Ba3RuMn2O9 (Cm)

The starting structure is Materials Project mp-1228085.

VASP relaxed the atoms and the lattice in PBE+U, with PBE PAW potentials (O, Mn_pv, Ru_pv, Ba_sv_GW), a 520 eV cutoff, Gaussian smearing of 0.05 eV, U = 3.9 eV on Mn d and 5×5×5 k-points along the computed cell's own vectors. r2SCAN was run once at that geometry, with no U, from the same starting spins. The spins are collinear and spin–orbit coupling is left out, so no moment has an orbital part. An atom's moment is the part within a sphere round it, so the atoms' moments needn't add up to the cell's. In a test, such moments on V to Ni lay typically 0.2 to 0.4 μB from measured ordered moments. In a test, a search of spin orders like the one below ended with antiparallel spins for three in four known antiferromagnets, and with parallel ones for seven in eight ferromagnets.

Computing times, on virtual CPUs of a shared Intel Xeon server
Method | k-points | Work | Runs | Total CPU time
PBE+U (VASP) | 5×5×5 | 1 cell of 15 atoms, relaxed | 32 | 10 h
r2SCAN (VASP) | 5×5×5 | 1 cell of 15 atoms, fixed geometry | 1 | 94 min
A total includes any relaxation, mostly from another method's geometry, and further runs for band edges, spin states, other properties or references, whose cells and meshes can differ.

The PBE+U formation energy is against the pure elements, each relaxed by the same method but with no U on Mn. It includes the fitted corrections of Wang et al. (2021) that the Materials Project uses: −0.687 eV for each O and −1.668 eV for each Mn. In a test on known compounds, such values lay typically 0.05 eV per atom from measured enthalpies, and over 0.18 in one case of ten. It doesn't show whether the crystal is stable against other compounds.

The crystal is monoclinic, Cm (No. 8), with a = 10.195 Å, b = 5.745 Å, c = 8.006 Å, β = 115.3°. These and the sites are of the conventional cell, and the computed one has 15 atoms.

Element | Site | Position | Spin moment in PBE+U (μB) | Spin moment in r2SCAN (μB)
O | 2a | 0.7208, 0, 0.6538 | −0.04 | −0.01
O | 4b | 0.0014, 0.2750, 0.6769 | 0.03 | 0.04
O | 2a | 0.3060, 0, 0.3500 | 0.04 | 0.05
O | 4b | 0.0175, 0.2759, 0.3234 | 0.04 | 0.06
O | 4b | 0.2405, 0.2529, 0.0206 | 0.15 | 0.12
O | 2a | 0.4630, 0, 0.9802 | 0.19 | 0.18
Mn | 2a | 0.6214, 0, 0.8641 | −3.73 | −3.55
Mn | 2a | 0.5175, 0, 0.5115 | 3.05 | 2.80
Ru | 2a | 0.3751, 0, 0.1483 | 1.82 | 1.90
Ba | 2a | 0.9898, 0, 0.9804 | 0.00 | 0.00
Ba | 2a | 0.2224, 0, 0.6400 | 0.00 | 0.00
Ba | 2a | 0.7921, 0, 0.3598 | 0.01 | 0.00

Net spin moment of the 15-atom cell: PBE+U gives 2.00 μB, r2SCAN gives 2.00 μB
Formation energy: PBE+U gives −2.429 eV/atom
Volume: PBE+U gives 14.13 Å³ per atom

In PBE+U the state given has antiparallel spins that don't cancel, and a gap at the computed k-points. Its spins started with sizes of 5 μB on Mn and 2 μB on Ru. The crystal was first relaxed from a start with parallel spins, and two other patterns of signs were then tried at that geometry. The lower lay 34 meV per atom of Mn or Ru below the first state, so it was relaxed in its turn and was taken further. The first had parallel spins, with a net moment of 8.00 μB for this cell. An order that wasn't tried may lie lower. While the symmetry was kept, the lowest of these states had partly filled d levels and no gap. So it was relaxed again with no symmetry, which lets the d orbitals fill otherwise. That lowered it by 24 meV per atom, and gave the structure and values here. The orders weren't compared again. Any distortions of under 0.02 Å were then averaged out. The crystal started in the space group R3m and ended in Cm. That change may belong to this one state at 0 K, and need not be seen in a sample.